Computed properties of CaMgSe2 (P4/mmm)

The starting structure is a calculated one from the Alexandria database (agm003173751).

How was it computed?
r2SCAN: meta-GGA DFT (VASP), gave the structure
HSE06: hybrid DFT (VASP), at the r2SCAN geometry
PBEsol: plane-wave DFT (VASP), relaxed for itself
MACE-MPA-0: machine-learned potential, relaxed for itself

Computing times, on virtual CPUs of a shared AMD EPYC server
Method | k-points | One run
r2SCAN (VASP) | 9×9×7 | not given
r2SCAN (GPAW) | 9×9×7 | 2.3 min on 4 CPUs
PBEsol (VASP) | 9×9×7 | not given
HLE17 (VASP) | 9×9×7 | not given
MS2 (GPAW) | 9×9×7 | 3.7 min on 2 CPUs
B1WC (VASP) | 5×5×4 | not given
HSE06 (VASP) | 8×8×6 | not given
MACE-MPA-0 | n/a | under 1 s on 1 CPU
One run is the wall time to compute the 4-atom cell from scratch, at fixed geometry with those k-points, plus any analysis of its bands, orbitals and charges, which differs between methods. HSE06 (VASP) takes its exact exchange from every second k-point along each axis.

Where are the atoms?
The crystal is tetragonal, P4/mmm (No. 123), with a = 4.053 Å, c = 5.736 Å. Its sites are Mg 1d (1/2, 1/2, 1/2); Ca 1a (0, 0, 0); Se 1b (0, 0, 1/2), 1c (1/2, 1/2, 0). Ca has 6 Se at 2.87 Å; Mg has 6 Se at 2.87 Å.

What does the calculation predict?
Band gap (eV): r2SCAN gives 1.92, HSE06 gives 2.14, PBEsol gives 1.29
Formation energy (eV/atom): r2SCAN gives −1.820, PBEsol gives −1.597, MACE-MPA-0 gives −1.586
Volume per atom (Å³): r2SCAN gives 23.56, PBEsol gives 23.01, MACE-MPA-0 gives 24.02
Bulk modulus (GPa): PBEsol gives 57, MACE-MPA-0 gives 53
Harmonic-mean electron mass (m_e): r2SCAN gives 0.294, PBEsol gives 0.277
Harmonic-mean hole mass (m_e): r2SCAN gives 0.38, PBEsol gives 0.31
Shear modulus (GPa): PBEsol gives 37, MACE-MPA-0 gives 34
Debye temperature from elasticity (K): PBEsol gives 353, MACE-MPA-0 gives 340

In r2SCAN the gap is indirect; the valence edge is mainly Se p; the conduction edge is mainly Mg s.

What is known of its stability?
At 0 K, r2SCAN finds no imaginary vibration at the zone centre, though MACE-MPA-0 finds it unstable, with imaginary vibration in a supercell of 32 atoms (down to 33i cm⁻¹).